Relaxed structures from a DFT study of interstitial Au in ZrO2 (P21/c)

They can include metastable forms and reference structures, such as a clean host or a free molecule. Learned potentials proposed many of the starting structures, and made any amorphous part.

A periodic cell (AuO48Zr24, charge -3, net moment 2 μB), relaxed in HSE06:
73
Lattice="6.0144 -5.2253 -5.2696 6.0144 5.2253 -5.2696 3.4302 0 10.5104" pbc="T T T"
O 8.47 0.772 -7.124
Zr 10.228 -0.195 -6.772
Zr 7.375 2.368 -6.42
Zr 7.355 -2.858 -6.336
O 9.083 -1.745 -6.09
O 10.94 1.279 -5.376
O 6.219 -1.245 -5.222
O 6.199 3.864 -5.158
O 11.401 -1.196 -5.136
O 8.142 1.629 -4.617
O 7.908 -3.149 -4.341
Zr 9.865 -2.309 -4.189
Zr 9.763 2.87 -4.223
Zr 6.936 0.206 -3.827
Zr 12.078 0.256 -3.737
O 8.733 -0.777 -3.489
O 5.427 1.328 -2.886
O 8.225 3.528 -2.875
O 10.538 1.379 -2.761
O 5.232 -3.855 -2.708
O 5.894 -1.36 -2.616
O 10.996 -1.276 -2.513
O 5.661 3.863 -2.481
O 2.598 0.971 -1.953
O 7.715 0.864 -1.882
O 7.613 -4.392 -1.82
O 12.845 0.916 -1.826
Zr 4.337 -0.192 -1.615
Zr 9.417 -0.209 -1.556
Zr 14.546 -0.223 -1.521
Zr 6.719 2.497 -1.217
Zr 6.465 -2.818 -1.138
O 3.174 -1.943 -1.039
O 8.268 -1.776 -0.881
O 8.152 3.741 -0.498
O 5.177 1.407 -0.305
O 10.073 1.274 -0.161
O 5.566 -1.315 0.011
O 10.544 -1.278 0.094
Au 3.13 0.189 0.731
O 7.279 -3.518 0.779
O 7.358 1.716 0.756
O 12.384 1.742 0.793
Zr 8.972 -2.412 1.063
Zr 8.979 2.871 1.143
Zr 6.018 0.249 1.42
Zr 11.218 0.203 1.479
Zr 0.76 0.113 1.636
O 7.782 -0.897 1.757
O 12.91 -0.892 1.763
O 7.747 4.316 1.943
O 9.637 -3.91 2.498
O 9.663 1.337 2.476
O 4.581 1.498 2.543
O 10.099 -1.385 2.707
O 4.968 -1.316 2.723
O 10.129 3.904 2.741
O 6.841 0.895 3.369
Zr 3.32 -0.256 3.628
Zr 8.522 -0.229 3.658
Zr 5.612 -2.804 4.134
Zr 5.628 2.389 4.132
O 7.348 -1.737 4.408
O 7.32 3.51 4.452
O 9.144 -3.962 5.141
O 4.06 1.247 5.133
O 9.195 1.25 5.056
O 4.569 -1.307 5.372
O 6.392 1.698 5.99
Zr 8.119 -2.396 6.325
Zr 8.086 2.802 6.324
Zr 5.2 0.221 6.751
O 6.949 -0.859 7

A periodic cell (AuO48Zr24, charge +3), relaxed in DD-RSH-CAM:
73
Lattice="6.0144 -5.2253 -5.2696 6.0144 5.2253 -5.2696 3.4302 0 10.5104" pbc="T T T"
O 8.511 0.907 -7.103
Zr 10.162 -0.23 -6.732
O 9.018 -1.732 -6.018
O 10.953 1.268 -5.358
O 6.247 -1.27 -5.193
O 11.389 -1.272 -5.127
O 6.162 3.958 -5.092
O 8.182 1.732 -4.532
O 8.089 -3.54 -4.434
Zr 9.943 2.709 -4.165
Zr 9.91 -2.357 -4.146
Zr 7.037 0.228 -3.818
Zr 12.132 0.192 -3.73
Zr 6.591 -5.03 -3.545
O 8.69 -0.907 -3.448
O 5.449 1.336 -2.83
O 10.555 1.313 -2.765
O 5.236 -3.839 -2.679
O 5.951 -1.389 -2.603
O 10.981 -1.362 -2.507
O 5.736 3.888 -2.451
O 7.637 -4.375 -1.859
O 7.709 0.88 -1.887
O 12.867 0.901 -1.858
O 2.643 0.906 -1.751
Zr 4.596 -0.199 -1.737
Zr 9.413 -0.231 -1.527
Zr 14.534 -0.225 -1.53
Zr 6.542 -2.845 -1.067
Zr 6.571 2.403 -1.108
O 3.096 -1.685 -0.846
O 8.232 -1.737 -0.799
O 8.245 3.527 -0.843
O 5.024 1.265 -0.188
O 10.098 1.273 -0.158
Au 2.586 0 -0.005
O 5.414 -1.289 0.06
O 10.533 -1.274 0.118
O 7.284 -3.526 0.781
O 7.294 1.729 0.757
O 12.401 1.733 0.757
Zr 8.981 -2.39 1.09
Zr 8.988 2.832 1.077
Zr 6.097 0.223 1.49
Zr 11.218 0.23 1.486
O 2.53 -0.906 1.74
O 7.764 -0.902 1.817
O 12.92 -0.883 1.848
O 7.813 4.32 1.848
O 9.737 -3.873 2.518
O 4.48 1.321 2.456
O 9.65 1.361 2.467
O 4.88 -1.353 2.71
O 10.076 -1.314 2.725
O 10.136 3.903 2.774
O 6.803 0.905 3.38
Zr 3.408 -0.18 3.734
Zr 8.499 -0.193 3.69
Zr 5.635 -2.837 4.139
Zr 10.688 -2.711 4.125
Zr 10.721 2.356 4.107
Zr 5.628 2.392 4.152
O 7.331 -1.7 4.449
O 7.321 3.496 4.472
O 4.067 1.255 5.117
O 9.242 1.27 5.086
O 9.203 -3.939 5.168
O 4.534 -1.257 5.382
O 6.372 1.694 6.071
Zr 8.074 -2.381 6.296
Zr 8.045 2.821 6.337
Zr 5.194 0.178 6.764
O 6.978 -0.854 7.09

A periodic cell (AuO48Zr24, charge +2, net moment 1 μB), relaxed in DD-RSH-CAM:
73
Lattice="6.0144 -5.2253 -5.2696 6.0144 5.2253 -5.2696 3.4302 0 10.5104" pbc="T T T"
O 8.508 0.878 -7.109
Zr 10.175 -0.23 -6.734
Zr 7.286 -2.745 -6.38
Zr 7.325 2.361 -6.409
O 9.025 -1.721 -6.013
O 10.954 1.26 -5.358
O 6.247 -1.262 -5.193
O 11.383 -1.271 -5.119
O 6.173 3.951 -5.085
O 8.176 1.72 -4.537
O 8.047 -3.459 -4.391
Zr 9.915 2.744 -4.171
Zr 9.876 -2.363 -4.142
Zr 7.025 0.229 -3.817
Zr 12.12 0.199 -3.732
Zr 6.652 -5.034 -3.539
O 8.694 -0.878 -3.442
O 5.447 1.331 -2.836
O 10.548 1.329 -2.77
O 5.258 -3.853 -2.687
O 5.928 -1.375 -2.595
O 10.971 -1.355 -2.507
O 5.739 3.892 -2.446
O 7.709 0.894 -1.881
O 12.858 0.893 -1.854
O 2.659 0.991 -1.888
O 7.64 -4.364 -1.829
Zr 4.535 -0.193 -1.743
Zr 9.408 -0.223 -1.526
Zr 14.542 -0.225 -1.527
Zr 6.523 -2.836 -1.066
Zr 6.56 2.402 -1.101
O 3.139 -1.767 -0.889
O 8.222 -1.729 -0.801
O 8.226 3.533 -0.786
O 5.012 1.273 -0.196
O 10.099 1.273 -0.157
Au 2.587 0 -0.005
O 5.411 -1.28 0.069
O 10.531 -1.275 0.117
O 7.272 -3.514 0.789
O 7.292 1.723 0.767
O 12.409 1.727 0.76
Zr 8.976 -2.391 1.086
Zr 8.988 2.838 1.089
Zr 6.089 0.223 1.487
Zr 11.223 0.221 1.485
O 7.772 -0.895 1.813
O 12.921 -0.897 1.841
O 2.513 -0.992 1.876
O 7.805 4.323 1.855
O 9.704 -3.874 2.514
O 4.481 1.322 2.456
O 9.659 1.353 2.467
O 4.912 -1.352 2.715
O 10.083 -1.331 2.73
O 10.136 3.902 2.774
O 6.812 0.901 3.374
Zr 3.4 -0.213 3.73
Zr 8.511 -0.2 3.691
Zr 5.64 -2.836 4.143
Zr 5.629 2.385 4.14
O 7.343 -1.713 4.44
O 7.324 3.501 4.463
O 4.068 1.26 5.121
O 9.248 1.269 5.079
O 9.205 -3.947 5.16
O 4.534 -1.261 5.378
O 6.391 1.69 6.015
Zr 8.094 -2.391 6.296
Zr 8.056 2.821 6.33
Zr 5.201 0.212 6.769
O 6.976 -0.864 7.059

A periodic cell (AuO48Zr24, charge +1), relaxed in DD-RSH-CAM:
73
Lattice="6.0144 -5.2253 -5.2696 6.0144 5.2253 -5.2696 3.4302 0 10.5104" pbc="T T T"
O 8.517 0.856 -7.136
Zr 10.208 -0.226 -6.786
Zr 7.341 -2.814 -6.382
Zr 7.369 2.386 -6.405
O 9.063 -1.729 -6.04
O 10.966 1.244 -5.397
O 6.221 -1.238 -5.2
O 11.378 -1.271 -5.121
O 6.207 3.952 -5.127
O 8.16 1.678 -4.562
O 7.905 -3.252 -4.352
Zr 9.885 2.747 -4.231
Zr 9.822 -2.247 -4.112
Zr 6.936 0.247 -3.798
Zr 6.722 -5.036 -3.659
Zr 12.118 0.221 -3.747
O 8.675 -0.786 -3.438
O 5.382 1.328 -2.816
O 10.555 1.36 -2.787
O 5.294 -3.887 -2.743
O 5.857 -1.375 -2.601
O 10.954 -1.288 -2.501
O 5.751 3.885 -2.484
O 7.682 -4.373 -1.885
O 2.568 0.896 -1.855
O 7.691 0.934 -1.885
O 12.864 0.909 -1.88
Zr 4.326 -0.287 -1.708
Zr 14.548 -0.235 -1.553
Zr 9.393 -0.186 -1.524
Zr 6.527 -2.838 -1.121
Zr 6.514 2.39 -1.111
O 3.13 -1.813 -0.906
O 8.232 -1.727 -0.836
O 8.178 3.532 -0.749
O 4.96 1.225 -0.187
O 10.091 1.28 -0.163
O 5.474 -1.342 0.062
O 10.529 -1.277 0.111
O 7.295 -3.536 0.742
Au 3.225 0.261 0.671
O 12.414 1.712 0.738
O 7.268 1.696 0.751
Zr 8.983 -2.403 1.073
Zr 8.971 2.823 1.099
Zr 6.109 0.198 1.518
Zr 11.228 0.212 1.485
O 7.785 -0.91 1.812
O 12.925 -0.904 1.811
O 7.775 4.302 1.849
O 2.441 -1.15 1.939
O 9.667 -3.887 2.484
O 9.661 1.335 2.464
O 4.545 1.425 2.503
O 10.102 -1.358 2.728
O 4.907 -1.316 2.732
O 10.106 3.885 2.741
O 6.841 0.892 3.383
Zr 8.549 -0.212 3.697
Zr 3.374 -0.256 3.769
Zr 5.646 -2.831 4.132
Zr 5.628 2.394 4.135
O 7.343 -1.72 4.424
O 7.329 3.504 4.449
O 9.2 -3.969 5.114
O 4.066 1.247 5.121
O 9.234 1.286 5.089
O 4.502 -1.278 5.379
O 6.383 1.703 6.013
Zr 8.116 -2.404 6.277
Zr 8.071 2.811 6.32
Zr 5.188 0.221 6.777
O 6.926 -0.898 7.018

A periodic cell (AuO48Zr24, net moment 1 μB), relaxed in DD-RSH-CAM:
73
Lattice="6.0144 -5.2253 -5.2696 6.0144 5.2253 -5.2696 3.4302 0 10.5104" pbc="T T T"
O 8.51 0.83 -7.141
Zr 10.205 -0.221 -6.771
Zr 7.329 -2.817 -6.377
Zr 7.369 2.368 -6.409
O 9.063 -1.739 -6.044
O 10.968 1.253 -5.406
O 6.215 -1.241 -5.201
O 11.373 -1.247 -5.117
O 6.202 3.928 -5.117
O 8.152 1.659 -4.582
O 7.88 -3.22 -4.332
Zr 9.844 2.819 -4.239
Zr 9.83 -2.264 -4.13
Zr 6.937 0.239 -3.803
Zr 12.104 0.242 -3.752
Zr 6.72 -5.079 -3.634
O 8.686 -0.795 -3.444
O 8.382 3.945 -3.175
O 5.394 1.328 -2.837
O 10.557 1.379 -2.79
O 5.291 -3.891 -2.743
O 5.855 -1.368 -2.59
O 10.96 -1.29 -2.505
O 5.724 3.886 -2.474
O 7.681 -4.373 -1.887
O 2.569 0.94 -1.903
O 7.72 0.94 -1.903
O 12.861 0.918 -1.874
Zr 4.317 -0.252 -1.653
Zr 9.405 -0.188 -1.536
Zr 14.539 -0.234 -1.546
Zr 6.514 -2.834 -1.129
Zr 6.567 2.405 -1.131
O 3.136 -1.873 -0.951
O 8.239 -1.727 -0.844
O 8.175 3.584 -0.657
O 5.112 1.276 -0.224
O 10.101 1.278 -0.166
O 5.51 -1.347 0.051
O 10.532 -1.278 0.107
Au 3.129 0.28 0.649
O 7.301 -3.538 0.736
O 12.417 1.713 0.746
O 7.328 1.687 0.761
Zr 8.979 -2.403 1.065
Zr 8.975 2.838 1.123
Zr 6.092 0.211 1.475
Zr 11.232 0.208 1.478
O 7.779 -0.916 1.804
O 12.919 -0.914 1.806
O 7.762 4.308 1.877
O 9.656 -3.89 2.481
O 9.671 1.328 2.467
O 4.547 1.427 2.488
O 10.096 -1.364 2.727
O 4.918 -1.301 2.731
O 10.105 3.889 2.75
O 6.84 0.898 3.366
Zr 8.534 -0.216 3.685
Zr 3.366 -0.273 3.754
Zr 5.64 -2.824 4.129
Zr 5.627 2.385 4.123
O 7.341 -1.718 4.431
O 7.323 3.505 4.452
O 9.2 -3.982 5.116
O 4.068 1.25 5.115
O 9.22 1.273 5.077
O 4.523 -1.283 5.377
O 6.389 1.69 5.988
Zr 8.113 -2.392 6.3
Zr 8.066 2.799 6.322
Zr 5.195 0.225 6.772
O 6.929 -0.892 7.032

A periodic cell (AuO48Zr24, charge -1), relaxed in DD-RSH-CAM:
73
Lattice="6.0144 -5.2253 -5.2696 6.0144 5.2253 -5.2696 3.4302 0 10.5104" pbc="T T T"
O 8.494 0.877 -7.1
Zr 10.239 -0.22 -6.817
Zr 7.385 -2.919 -6.407
Zr 7.331 2.422 -6.413
O 9.036 -1.76 -6.032
O 10.891 1.245 -5.363
O 11.429 -1.285 -5.201
O 6.119 -1.119 -5.162
O 6.181 4.009 -5.168
O 8.047 1.826 -4.503
Zr 9.98 -2.513 -4.322
Zr 9.815 2.843 -4.136
Zr 12.053 0.217 -3.753
Zr 6.904 0.364 -3.805
O 8.862 -0.563 -3.593
Au 7.564 -2.306 -3.407
O 5.375 1.394 -2.84
O 5.19 -3.954 -2.714
O 10.539 1.374 -2.747
O 10.966 -1.374 -2.561
O 5.765 3.882 -2.54
O 5.571 -1.3 -2.401
O 2.595 1.079 -2.156
O 7.68 0.894 -1.893
O 12.839 0.905 -1.884
O 7.581 -4.52 -1.702
Zr 9.403 -0.204 -1.585
Zr 14.54 -0.203 -1.57
Zr 4.075 -0.168 -1.495
Zr 6.527 2.409 -1.186
Zr 6.413 -2.865 -1.069
O 3.005 -1.696 -0.774
O 8.156 -1.676 -0.79
O 8.234 3.435 -0.794
O 10.084 1.248 -0.162
O 5.039 1.279 -0.211
O 10.509 -1.285 0.086
O 5.319 -1.286 0.184
O 2.491 1.053 0.271
O 7.225 -3.5 0.787
O 7.267 1.691 0.759
O 12.403 1.684 0.765
Zr 8.956 -2.391 1.063
Zr 8.938 2.817 1.085
Zr 6.089 0.186 1.501
Zr 11.192 0.202 1.501
Zr 0.962 0.268 1.537
O 7.758 -0.937 1.844
O 12.854 -0.948 1.841
O 7.748 4.321 1.81
O 2.581 -0.985 1.931
O 9.633 -3.914 2.438
O 4.513 1.296 2.436
O 9.639 1.33 2.451
O 10.078 -1.371 2.728
O 10.069 3.889 2.726
O 4.945 -1.345 2.771
O 6.838 0.906 3.356
Zr 3.352 -0.256 3.737
Zr 8.526 -0.223 3.708
Zr 5.636 2.384 4.091
Zr 5.635 -2.834 4.157
O 7.298 3.556 4.431
O 7.301 -1.698 4.48
O 9.236 -3.907 5.081
O 4.054 1.282 5.07
O 9.207 1.35 5.055
O 4.48 -1.285 5.36
O 6.424 1.678 5.891
Zr 8.085 2.876 6.307
Zr 8.077 -2.384 6.386
Zr 5.188 0.242 6.673
O 6.795 -0.94 7.097

A periodic cell (AuO48Zr24, charge -2, net moment 1 μB), relaxed in DD-RSH-CAM:
73
Lattice="6.0144 -5.2253 -5.2696 6.0144 5.2253 -5.2696 3.4302 0 10.5104" pbc="T T T"
O 8.49 0.867 -7.099
Zr 10.265 -0.206 -6.822
Zr 7.329 2.408 -6.41
Zr 7.425 -2.895 -6.349
O 9.108 -1.769 -6.129
O 10.884 1.251 -5.359
O 11.461 -1.259 -5.223
O 6.108 -1.116 -5.157
O 6.187 3.998 -5.178
O 8.038 1.808 -4.499
Zr 9.953 -2.509 -4.331
Zr 9.816 2.827 -4.137
Zr 12.056 0.215 -3.763
Zr 6.895 0.34 -3.78
O 8.84 -0.563 -3.564
Au 7.569 -2.394 -3.425
O 5.374 1.411 -2.841
O 5.184 -3.934 -2.723
O 10.541 1.373 -2.747
O 5.781 3.893 -2.56
O 10.97 -1.358 -2.549
O 5.559 -1.249 -2.406
O 2.591 1.096 -2.172
O 7.675 0.899 -1.88
O 12.838 0.904 -1.875
O 7.587 -4.531 -1.703
Zr 9.397 -0.206 -1.587
Zr 14.55 -0.19 -1.568
Zr 4.039 -0.151 -1.476
Zr 6.518 2.42 -1.18
Zr 6.415 -2.821 -1.072
O 3.011 -1.729 -0.784
O 8.16 -1.657 -0.759
O 8.239 3.426 -0.792
O 10.086 1.246 -0.161
O 5.05 1.27 -0.22
O 10.517 -1.287 0.094
O 5.306 -1.277 0.193
O 2.516 0.942 0.221
O 7.23 -3.501 0.794
O 7.272 1.695 0.764
O 12.392 1.702 0.773
Zr 8.951 -2.388 1.079
Zr 8.939 2.821 1.084
Zr 0.968 0.236 1.532
Zr 6.07 0.205 1.503
Zr 11.197 0.2 1.502
O 12.876 -0.917 1.799
O 7.755 4.326 1.807
O 2.579 -1.015 1.94
O 7.745 -0.933 1.851
O 9.616 -3.92 2.445
O 4.493 1.273 2.463
O 9.637 1.332 2.453
O 10.074 -1.364 2.731
O 10.073 3.887 2.728
O 4.948 -1.354 2.773
O 6.837 0.917 3.354
Zr 3.352 -0.251 3.736
Zr 8.521 -0.224 3.707
Zr 5.629 2.392 4.09
Zr 5.634 -2.834 4.156
O 7.307 3.55 4.415
O 7.298 -1.697 4.48
O 9.225 -3.911 5.097
O 4.049 1.288 5.081
O 9.199 1.344 5.055
O 4.48 -1.278 5.36
O 6.421 1.685 5.886
Zr 8.083 2.876 6.3
Zr 8.076 -2.373 6.397
Zr 5.176 0.254 6.68
O 6.778 -0.935 7.096

A periodic cell (AuO48Zr24, charge -3), relaxed in DD-RSH-CAM:
73
Lattice="6.0144 -5.2253 -5.2696 6.0144 5.2253 -5.2696 3.4302 0 10.5104" pbc="T T T"
O 8.441 0.803 -7.053
Zr 10.267 -0.194 -6.782
Zr 7.32 2.378 -6.362
Zr 7.501 -2.939 -6.322
O 9.171 -1.774 -6.037
O 10.884 1.285 -5.318
O 6.172 -1.174 -5.171
O 11.553 -1.163 -5.236
O 6.124 3.898 -5.144
O 8.027 1.783 -4.429
Zr 10.168 -2.34 -4.214
Zr 4.708 -2.371 -4.062
Zr 9.807 2.814 -4.139
Zr 12.123 0.315 -3.758
Zr 6.9 0.234 -3.723
Au 7.686 -2.61 -3.537
O 8.838 -0.631 -3.507
O 5.438 1.418 -2.819
O 5.079 -3.92 -2.67
O 10.55 1.388 -2.725
O 11.038 -1.305 -2.551
O 5.776 3.892 -2.545
O 5.493 -1.178 -2.362
O 2.793 1.412 -2.377
O 12.87 0.964 -1.872
O 7.684 0.865 -1.822
O 7.535 -4.509 -1.708
Zr 9.415 -0.191 -1.553
Zr 14.571 -0.192 -1.524
Zr 3.858 -0.097 -1.462
Zr 6.357 -2.755 -1.15
Zr 6.512 2.397 -1.19
O 3.077 -1.883 -0.803
O 8.197 -1.687 -0.827
O 8.246 3.423 -0.834
O 2.079 0.455 -0.335
O 4.953 1.325 -0.172
O 10.079 1.273 -0.142
O 10.527 -1.264 0.088
O 5.307 -1.255 0.216
O 7.254 -3.452 0.774
O 7.235 1.73 0.751
O 12.373 1.723 0.805
Zr 8.972 -2.379 1.059
Zr 8.941 2.838 1.097
Zr 0.887 0.166 1.484
Zr 6.073 0.191 1.497
Zr 11.209 0.212 1.524
O 7.755 -0.929 1.819
O 12.87 -0.938 1.82
O 7.779 4.356 1.809
O 2.612 -0.916 1.874
O 9.663 -3.937 2.463
O 9.631 1.337 2.455
O 4.55 1.352 2.458
O 10.065 -1.38 2.713
O 4.939 -1.317 2.801
O 10.061 3.867 2.769
O 6.88 0.927 3.302
Zr 3.292 -0.21 3.716
Zr 8.551 -0.248 3.716
Zr 5.668 2.376 4.066
Zr 5.64 -2.797 4.196
O 7.281 3.571 4.432
O 7.286 -1.642 4.525
O 9.105 -3.927 5.148
O 4.046 1.315 5.068
O 9.194 1.275 5.077
O 4.451 -1.248 5.386
O 6.467 1.584 5.754
Zr 8.035 2.809 6.348
Zr 5.176 0.288 6.681
O 6.71 -0.907 7.173

A periodic cell (AuO48Zr24, charge -3, net moment 2 μB), relaxed in DD-RSH-CAM:
73
Lattice="6.0144 -5.2253 -5.2696 6.0144 5.2253 -5.2696 3.4302 0 10.5104" pbc="T T T"
O 8.491 0.798 -7.149
Zr 10.228 -0.195 -6.772
Zr 7.383 2.364 -6.421
Zr 7.359 -2.852 -6.34
O 9.07 -1.715 -6.074
O 10.954 1.282 -5.386
O 6.201 -1.248 -5.21
O 11.376 -1.189 -5.118
O 6.183 3.866 -5.149
O 8.144 1.616 -4.623
O 7.92 -3.15 -4.369
Zr 9.853 -2.293 -4.185
Zr 9.758 2.855 -4.217
Zr 6.934 0.204 -3.83
Zr 12.083 0.261 -3.738
O 8.717 -0.794 -3.464
O 5.433 1.323 -2.9
O 8.227 3.518 -2.865
O 10.552 1.379 -2.773
O 5.24 -3.854 -2.716
O 5.879 -1.354 -2.606
O 10.98 -1.266 -2.499
O 5.663 3.865 -2.47
O 2.606 0.987 -1.962
O 7.722 0.877 -1.904
O 12.866 0.943 -1.853
O 7.621 -4.382 -1.837
Zr 4.33 -0.192 -1.614
Zr 9.411 -0.211 -1.55
Zr 14.543 -0.222 -1.519
Zr 6.727 2.486 -1.223
Zr 6.465 -2.815 -1.137
O 3.163 -1.931 -1.005
O 8.258 -1.759 -0.86
O 8.136 3.747 -0.489
O 5.19 1.397 -0.316
O 10.091 1.268 -0.174
O 5.559 -1.322 0.023
O 10.53 -1.283 0.108
Au 3.143 0.183 0.737
O 7.379 1.695 0.725
O 7.292 -3.537 0.758
O 12.401 1.715 0.763
Zr 8.966 -2.412 1.063
Zr 8.972 2.871 1.148
Zr 6.029 0.25 1.417
Zr 11.227 0.203 1.476
Zr 0.76 0.116 1.635
O 7.771 -0.92 1.778
O 12.896 -0.919 1.792
O 7.732 4.293 1.962
O 9.655 -3.914 2.482
O 9.682 1.335 2.462
O 4.604 1.511 2.52
O 10.08 -1.381 2.718
O 4.951 -1.312 2.738
O 10.113 3.902 2.756
O 6.861 0.924 3.339
Zr 3.306 -0.263 3.637
Zr 8.514 -0.232 3.658
Zr 5.613 -2.804 4.132
Zr 5.633 2.386 4.125
O 7.326 -1.707 4.435
O 7.299 3.538 4.479
O 9.214 1.249 5.037
O 9.155 -3.955 5.128
O 4.079 1.245 5.117
O 4.549 -1.315 5.392
O 6.415 1.667 5.962
Zr 8.115 -2.396 6.327
Zr 8.082 2.805 6.326
Zr 5.205 0.222 6.749
O 6.929 -0.883 7.03

A periodic cell (AuO48Zr24, atomic moments summing to 0.8 μB), relaxed in r2SCAN:
73
Lattice="6.0144 -5.2253 -5.2696 6.0144 5.2253 -5.2696 3.4302 0 10.5104" pbc="T T T"
O 8.483 0.849 -7.027
Zr 10.239 -0.218 -6.777
Zr 7.354 -2.875 -6.399
Zr 7.334 2.425 -6.375
O 9.092 -1.794 -6.073
O 10.867 1.245 -5.313
O 11.492 -1.268 -5.197
O 6.222 -1.198 -5.171
O 6.222 3.992 -5.145
O 8.03 1.855 -4.424
Zr 10.042 -2.464 -4.279
Zr 9.817 2.848 -4.117
Zr 6.912 0.324 -3.781
Zr 12.059 0.218 -3.713
O 8.906 -0.577 -3.639
Au 7.633 -2.328 -3.3
O 5.346 1.36 -2.777
O 5.208 -3.939 -2.686
O 10.508 1.376 -2.702
O 11.006 -1.373 -2.542
O 5.657 -1.329 -2.454
O 5.804 3.864 -2.528
O 2.534 0.937 -1.954
O 7.666 0.822 -1.838
O 12.809 0.853 -1.793
O 7.573 -4.512 -1.653
Zr 4.182 -0.2 -1.522
Zr 9.432 -0.203 -1.539
Zr 14.551 -0.205 -1.535
Zr 6.542 2.39 -1.153
Zr 6.413 -2.86 -0.997
O 3.04 -1.713 -0.787
O 8.183 -1.7 -0.77
O 8.277 3.397 -0.827
O 5.004 1.261 -0.163
O 10.055 1.246 -0.11
O 10.555 -1.276 0.089
O 5.36 -1.28 0.16
O 2.369 1.323 0.538
O 7.23 1.748 0.833
O 12.371 1.738 0.832
O 7.21 -3.459 0.878
Zr 8.981 -2.389 1.095
Zr 8.96 2.823 1.113
Zr 6.087 0.182 1.533
Zr 11.194 0.206 1.528
Zr 0.881 0.203 1.595
O 7.805 -0.877 1.827
O 12.908 -0.886 1.817
O 7.793 4.369 1.8
O 2.598 -0.924 1.905
O 9.611 -3.887 2.505
O 4.503 1.313 2.492
O 9.62 1.342 2.507
O 10.125 -1.363 2.726
O 10.11 3.891 2.738
O 4.973 -1.342 2.763
O 6.809 0.851 3.455
Zr 8.544 -0.218 3.734
Zr 3.375 -0.236 3.757
Zr 5.631 2.381 4.141
Zr 5.623 -2.825 4.176
O 7.359 -1.759 4.442
O 7.353 3.485 4.418
O 4.027 1.278 5.132
O 9.188 1.312 5.119
O 9.227 -3.92 5.158
O 4.523 -1.278 5.372
O 6.371 1.739 6.033
Zr 8.086 2.847 6.346
Zr 8.082 -2.403 6.379
Zr 5.178 0.222 6.741
O 6.873 -0.883 7.05
